Relaxed structures: In3AlSbP3

In In3AlSbP3, every P atom was replaced by N or As. Each began in the structure of In3AlSbP3, and the atoms and the lattice relaxed within its symmetry.

In3AlSbAs3 (Pmm2), held on the lattice of In3AlSbP3, relaxed in PBE (VASP):
{"group": "Pmm2", "cell": {"a": 4.268, "b": 8.458, "c": 6.022}, "sites": [["Al", "1a", 0, 0, 0.9719], ["As", "1d", 0.5, 0.5, 0.2584], ["As", "2g", 0, 0.2452, 0.7596], ["In", "1b", 0, 0.5, 0.0106], ["In", "2h", 0.5, 0.2521, 0.5098], ["Sb", "1c", 0.5, 0, 0.2203]]}
